Relaxed structures: InGa4N5

One point defect at a time was put into InGa4N5: N vacancy (next to 2 Ga and 2 In); Ga vacancy (site 2 of 2); H interstitial. The perfect cell has 30 atoms. Its lattice was held, and the atoms relaxed.

A neutral N vacancy (next to 2 Ga and 2 In) in InGa4N5 (Imm2), 30-atom cell, relaxed in r2SCAN:
29
Lattice="-3.24 0 -4.5944 -6.4801 0 4.5944 1.62 8.1467 2.2972" pbc="T T T"
N -3.23 1.717 -3.384
Ga -4.857 1.69 -2.287
Ga -1.629 1.8 -2.281
N -4.822 0 -1.316
N -4.86 3.253 -1.093
N -1.618 3.331 -1.084
N -1.61 6.43 -1.087
In -3.058 0 -0.119
In -0.195 0 -0.147
In -6.503 0 0.016
Ga -6.486 3.311 0.013
Ga -3.243 3.312 0.036
Ga -0.009 6.347 0.016
Ga -3.237 6.456 0.01
N -3.225 1.749 1.194
N -6.498 1.773 1.227
N 0.002 4.816 1.213
N -6.477 4.897 1.18
N -3.24 4.894 1.205
Ga -4.847 1.685 2.28
Ga -4.866 4.836 2.311
Ga -1.623 4.835 2.333
Ga -8.087 4.883 2.314
N -4.913 0 3.246
N -4.857 3.25 3.478
N -4.878 6.373 3.524
N -1.605 6.398 3.491
Ga -6.467 3.263 4.611
Ga -3.227 6.462 4.577

A neutral N vacancy (next to 2 Ga and 2 In) in InGa4N5 (Imm2), 30-atom cell, relaxed in PBEsol:
29
Lattice="-3.2387 0 -4.5927 -6.4774 0 4.5927 1.6193 8.1408 2.2963" pbc="T T T"
N -3.234 1.73 -3.385
Ga -4.855 1.69 -2.283
N -4.808 0 -1.312
N -4.856 3.253 -1.093
N -1.621 3.298 -1.092
N -1.615 6.41 -1.089
In -3.056 0 -0.091
In -0.194 0 -0.116
In -6.493 0 0.012
Ga -6.481 3.311 0.01
Ga -3.242 3.306 0.035
Ga -3.236 6.451 0.013
N -6.487 1.77 1.219
N -3.227 1.751 1.202
N -0.001 4.843 1.204
N -6.475 4.891 1.182
N -3.237 4.888 1.203
Ga -4.848 1.682 2.286
Ga -8.104 1.782 2.284
Ga -4.861 4.83 2.307
Ga -1.623 4.835 2.331
Ga -8.086 4.866 2.309
N -4.918 0 3.258
N -4.855 3.25 3.478
N -4.868 6.371 3.516
N -1.608 6.39 3.498
Ga -6.467 3.274 4.606
Ga -6.484 6.359 4.58
Ga -3.229 6.459 4.583

A neutral Ga vacancy (site 2 of 2) in InGa4N5 (Imm2), 30-atom cell, spin-polarized, relaxed in r2SCAN:
29
Lattice="-3.24 0 -4.5944 -6.4801 0 4.5944 1.62 8.1467 2.2972" pbc="T T T"
N -3.242 1.794 -3.387
Ga -4.831 1.701 -2.262
Ga -1.629 4.854 -2.295
N -1.638 0.002 -1.365
N -4.862 3.266 -1.109
N -1.627 3.282 -1.12
N -1.633 6.384 -1.103
In -6.436 0.045 0.048
In -0.025 0.041 0.001
Ga -6.451 3.264 0.042
Ga -3.249 3.343 -0.009
Ga -0.035 3.319 0.023
Ga -3.248 6.456 -0.013
Ga -0.01 6.457 -0.014
N -3.241 8.144 0.933
N -3.024 1.783 1.067
N -6.468 7.871 1.077
N -6.572 1.773 1.17
N -6.491 4.856 1.184
N -3.248 4.896 1.174
N -0.016 4.903 1.187
Ga -8.084 1.709 2.3
Ga -4.873 4.85 2.259
Ga -1.631 4.83 2.295
In -1.639 8.122 2.311
N -1.626 6.347 3.49
N -4.873 6.362 3.483
N -4.865 3.488 3.614
Ga -3.254 6.356 4.545

A neutral Ga vacancy (site 2 of 2) in InGa4N5 (Imm2), 30-atom cell, spin-polarized, relaxed in PBEsol:
29
Lattice="-3.2387 0 -4.5927 -6.4774 0 4.5927 1.6193 8.1408 2.2963" pbc="T T T"
N -3.244 1.787 -3.385
Ga -4.851 1.698 -2.267
Ga -1.633 1.703 -2.271
Ga -1.62 4.849 -2.293
N -1.638 0 -1.352
N -4.851 3.264 -1.104
N -1.62 3.278 -1.114
N -1.62 6.38 -1.103
In -6.451 0.011 0.009
In -0.01 0.041 -0.006
Ga -6.457 3.289 0.007
Ga -3.244 3.322 0.014
Ga -0.016 3.311 0.017
Ga -3.233 6.45 -0.008
N -3.224 8.136 0.942
N -6.653 1.764 1.104
N -3.064 1.78 1.104
N -6.475 4.854 1.19
N -3.233 4.894 1.179
N -0.005 4.897 1.189
Ga -4.854 4.832 2.269
Ga -1.619 4.828 2.299
In -1.637 8.135 2.339
N -1.612 6.345 3.495
N -4.86 6.358 3.491
N -4.862 3.458 3.596
Ga -3.237 6.375 4.557
Ga -6.48 6.452 4.584
N -3.237 7.924 5.631

A neutral H interstitial in InGa4N5 (Imm2), 30-atom cell, relaxed in r2SCAN:
31
Lattice="-3.24 0 -4.5944 -6.4801 0 4.5944 1.62 8.1467 2.2972" pbc="T T T"
N -3.245 1.841 -3.409
Ga -4.86 1.72 -2.316
Ga -1.63 4.886 -2.303
N -4.862 0.027 -1.385
N -1.609 0.045 -1.401
N -4.845 3.297 -1.14
N -1.63 3.309 -1.143
N -1.622 6.395 -1.108
In -6.482 0.001 -0.015
In -3.227 0.014 -0.03
In -0.009 0.036 -0.004
Ga -3.235 3.345 -0.023
Ga -6.374 3.389 0.033
Ga -3.238 6.484 -0.028
Ga -0.116 3.4 0.056
N -6.493 1.83 1.158
N -3.215 1.82 1.157
N -6.468 4.929 1.195
N -3.239 4.904 1.175
N -0.012 4.956 1.184
Ga -4.851 1.638 2.125
Ga -4.846 4.923 2.247
Ga -8.103 1.74 2.275
Ga -1.624 4.884 2.303
N -4.867 0.041 3.2
N -4.856 6.341 3.505
N -1.621 6.392 3.495
N -4.862 3.175 3.578
H -4.878 2.275 4.081
Ga -6.488 6.496 4.567
Ga -3.233 6.489 4.572

A neutral H interstitial in InGa4N5 (Imm2), 30-atom cell, relaxed in PBEsol:
31
Lattice="-3.2387 0 -4.5927 -6.4774 0 4.5927 1.6193 8.1408 2.2963" pbc="T T T"
N -3.243 1.838 -3.413
Ga -4.857 1.716 -2.317
Ga -1.63 4.884 -2.306
N -4.859 0.027 -1.381
N -1.609 0.047 -1.398
N -4.841 3.294 -1.145
N -1.632 3.308 -1.148
N -1.623 6.395 -1.111
In -6.478 0.002 -0.015
In -3.226 0.016 -0.029
In -0.009 0.037 -0.006
Ga -3.234 3.342 -0.025
Ga -6.369 3.386 0.027
Ga -0.119 3.4 0.049
Ga -3.237 6.481 -0.028
N -6.49 1.825 1.155
N -3.214 1.816 1.155
N -6.466 4.925 1.193
N -3.238 4.9 1.173
N -0.012 4.955 1.18
Ga -4.849 1.643 2.132
Ga -4.844 4.919 2.247
Ga -8.1 1.739 2.271
Ga -1.623 4.883 2.299
N -4.863 0.042 3.203
N -4.854 6.342 3.503
N -1.62 6.391 3.491
N -4.86 3.155 3.579
H -4.878 2.257 4.123
Ga -6.487 6.496 4.564
Ga -3.23 6.486 4.57
